Relaxed structures: PtCu2

In PtCu2, every Pt atom was replaced by Co or Ni. Each began in the structure of PtCu2, and the atoms and the lattice relaxed within its symmetry.

NiCu2 (C2/m), relaxed in PBE (VASP):
{"group": "C2/m", "cell": {"a": 7.965, "b": 3.609, "c": 5.059, "beta": 107.64}, "sites": [["Cu", "2a", 0, 0, 0], ["Cu", "2c", 0, 0, 0.5], ["Cu", "4i", 0.1661, 0.5, 0.8323], ["Ni", "4i", 0.1688, 0.5, 0.3367]]}

CoCu2 (C2/m), held on the lattice of PtCu2, spin-polarized, relaxed in PBE (VASP):
{"group": "C2/m", "cell": {"a": 8.225, "b": 3.833, "c": 5.272, "beta": 106.11}, "sites": [["Co", "4i", 0.1817, 0.5, 0.3646], ["Cu", "2a", 0, 0, 0], ["Cu", "2c", 0, 0, 0.5], ["Cu", "4i", 0.1624, 0.5, 0.8425]]}
